Relaxed structures: ZrIn2

The outermost plane of In on both faces of a (001) film of ZrIn2 was replaced by Al, Zn or Sn. The film has 12 atoms in its cell. They relaxed, at the in-plane lattice that an earlier step gave it.

A (001) film of ZrIn2, about 14 Å thick, relaxed in PBEsol:
12
Lattice="4.3647 0 0 0 4.3647 0 0 0 24.5491" pbc="T T F"
In 2.182 0 6.382
Zr 0 2.182 6.863
In 0 0 8.88
In 2.182 2.182 8.867
Zr 0 2.182 11.012
In 2.182 0 11.247
In 0 0 13.302
Zr 2.182 2.182 13.537
In 2.182 0 15.67
In 0 2.182 15.682
Zr 2.182 2.182 17.686
In 0 0 18.167

A (001) film of ZrIn2, about 14 Å thick, relaxed in r2SCAN:
12
Lattice="4.3647 0 0 0 4.3647 0 0 0 24.5491" pbc="T T F"
In 2.182 0 6.282
Zr 0 2.182 6.773
In 0 0 8.823
In 2.182 2.182 8.814
Zr 0 2.182 10.991
In 2.182 0 11.232
In 0 0 13.317
Zr 2.182 2.182 13.558
In 2.182 0 15.726
In 0 2.182 15.735
Zr 2.182 2.182 17.776
In 0 0 18.267

A (001) film of ZrIn2, about 14 Å thick, with Al for the outermost In, relaxed in PBEsol:
12
Lattice="4.3647 0 0 0 4.3647 0 0 0 24.7855" pbc="T T F"
Al 2.182 0 6.699
Zr 0 2.182 6.987
In 0 0 8.987
In 2.182 2.182 8.978
Zr 0 2.182 11.12
In 2.182 0 11.371
In 0 0 13.415
Zr 2.182 2.182 13.666
In 2.182 0 15.798
In 0 2.182 15.808
Zr 2.182 2.182 17.799
Al 0 0 18.087

A (001) film of ZrIn2, about 14 Å thick, with Al for the outermost In, relaxed in r2SCAN:
12
Lattice="4.3647 0 0 0 4.3647 0 0 0 24.7855" pbc="T T F"
Al 2.182 0 6.612
Zr 0 2.182 6.897
In 0 0 8.93
In 2.182 2.182 8.924
Zr 0 2.182 11.097
In 2.182 0 11.358
In 0 0 13.427
Zr 2.182 2.182 13.689
In 2.182 0 15.856
In 0 2.182 15.861
Zr 2.182 2.182 17.888
Al 0 0 18.173

A (001) film of ZrIn2, about 14 Å thick, with Zn for the outermost In, relaxed in PBEsol:
12
Lattice="4.3647 0 0 0 4.3647 0 0 0 24.7855" pbc="T T F"
Zn 2.182 0 6.853
Zr 0 2.182 7.007
In 0 0 8.968
In 2.182 2.182 8.958
Zr 0 2.182 11.109
In 2.182 0 11.369
In 0 0 13.417
Zr 2.182 2.182 13.677
In 2.182 0 15.817
In 0 2.182 15.828
Zr 2.182 2.182 17.778
Zn 0 0 17.932

A (001) film of ZrIn2, about 14 Å thick, with Zn for the outermost In, relaxed in r2SCAN:
12
Lattice="4.3647 0 0 0 4.3647 0 0 0 24.7855" pbc="T T F"
Zn 2.182 0 6.764
Zr 0 2.182 6.916
In 0 0 8.907
In 2.182 2.182 8.901
Zr 0 2.182 11.083
In 2.182 0 11.358
In 0 0 13.428
Zr 2.182 2.182 13.703
In 2.182 0 15.878
In 0 2.182 15.884
Zr 2.182 2.182 17.869
Zn 0 0 18.022

A (001) film of ZrIn2, about 14 Å thick, with Sn for the outermost In, relaxed in PBEsol:
12
Lattice="4.3647 0 0 0 4.3647 0 0 0 24.7855" pbc="T T F"
Sn 2.182 0 6.443
Zr 0 2.182 6.95
In 0 0 9.006
In 2.182 2.182 8.991
Zr 0 2.182 11.106
In 2.182 0 11.376
In 0 0 13.409
Zr 2.182 2.182 13.68
In 2.182 0 15.78
In 0 2.182 15.795
Zr 2.182 2.182 17.836
Sn 0 0 18.343

A (001) film of ZrIn2, about 14 Å thick, with Sn for the outermost In, relaxed in r2SCAN:
12
Lattice="4.3647 0 0 0 4.3647 0 0 0 24.7855" pbc="T T F"
Sn 2.182 0 6.334
Zr 0 2.182 6.858
In 0 0 8.95
In 2.182 2.182 8.934
Zr 0 2.182 11.081
In 2.182 0 11.365
In 0 0 13.421
Zr 2.182 2.182 13.705
In 2.182 0 15.836
In 0 2.182 15.851
Zr 2.182 2.182 17.928
Sn 0 0 18.451
